Relaxed structures: MgYScAl

Films of MgYScAl with (110) faces were cut to different thicknesses. Each has the bulk's composition, and bare surfaces. The in-plane lattice was held at the bulk's, and all atoms relaxed.

The (110) surface of MgYScAl (F-43m), 5.0 Å film, relaxed in r2SCAN (VASP):
8
Lattice="7.1481 0 0 0 5.0545 0 0 0 15.5033" pbc="T T F"
Mg 5.749 0 6.088
Y 3.42 2.527 6.167
Al 1.461 0 6.593
Sc 0.093 2.527 7.095
Sc 3.667 0 8.408
Al 5.035 2.527 8.91
Y 6.994 0 9.336
Mg 2.174 2.527 9.416

The (110) surface of MgYScAl (F-43m), 5.0 Å film, relaxed in PBEsol (VASP):
8
Lattice="7.0803 0 0 0 5.0065 0 0 0 15.5033" pbc="T T F"
Mg 5.643 0 6.11
Y 3.403 2.503 6.273
Al 1.491 0 6.601
Sc 0.084 2.503 7.036
Sc 3.624 0 8.468
Al 5.031 2.503 8.902
Y 6.943 0 9.23
Mg 2.103 2.503 9.394

The (110) surface of MgYScAl (F-43m), 7.5 Å film, relaxed in r2SCAN (VASP):
12
Lattice="7.1481 0 0 0 5.0545 0 0 0 18.0065" pbc="T T F"
Mg 5.465 0 6.184
Y 3.556 2.527 6.441
Al 1.744 0 6.611
Sc 0.013 2.527 6.624
Sc 3.648 0 9.003
Y 7.003 0 9.003
Mg 1.832 2.527 9.003
Al 5.276 2.527 9.003
Al 1.744 0 11.395
Sc 0.013 2.527 11.383
Y 3.556 2.527 11.565
Mg 5.465 0 11.823

The (110) surface of MgYScAl (F-43m), 7.5 Å film, relaxed in PBEsol (VASP):
12
Lattice="7.0803 0 0 0 5.0065 0 0 0 18.0065" pbc="T T F"
Mg 5.402 0 6.209
Y 3.522 2.503 6.487
Al 1.734 0 6.639
Sc 0.01 2.503 6.657
Sc 3.623 0 9.003
Y 6.939 0 9.003
Mg 1.811 2.503 9.003
Al 5.233 2.503 9.003
Sc 0.01 2.503 11.349
Al 1.734 0 11.367
Y 3.522 2.503 11.519
Mg 5.402 0 11.797

The (110) surface of MgYScAl (F-43m), 10.0 Å film, relaxed in r2SCAN (VASP):
16
Lattice="7.1481 0 0 0 5.0545 0 0 0 20.5098" pbc="T T F"
Mg 5.497 0 6.216
Y 3.564 2.527 6.412
Sc 0.016 2.527 6.505
Al 1.719 0 6.605
Mg 1.756 2.527 8.947
Sc 3.609 0 8.963
Al 5.353 2.527 8.989
Y 7.079 0 9.065
Y 3.505 2.527 11.444
Al 1.779 0 11.521
Sc 0.035 2.527 11.547
Mg 5.33 0 11.562
Al 5.293 2.527 13.905
Sc 3.59 0 14.005
Y 7.138 0 14.098
Mg 1.923 2.527 14.294

The (110) surface of MgYScAl (F-43m), 10.0 Å film, relaxed in PBEsol (VASP):
16
Lattice="7.0803 0 0 0 5.0065 0 0 0 20.5098" pbc="T T F"
Mg 5.422 0 6.234
Y 3.525 2.503 6.472
Al 1.722 0 6.632
Sc 0.019 2.503 6.568
Sc 3.576 0 8.982
Mg 1.75 2.503 8.984
Al 5.295 2.503 9.016
Y 7.013 0 9.051
Al 1.754 0 11.493
Mg 5.29 0 11.526
Sc 0.036 2.503 11.528
Y 3.473 2.503 11.459
Sc 3.559 0 13.942
Al 5.262 2.503 13.877
Y 7.065 0 14.037
Mg 1.882 2.503 14.276
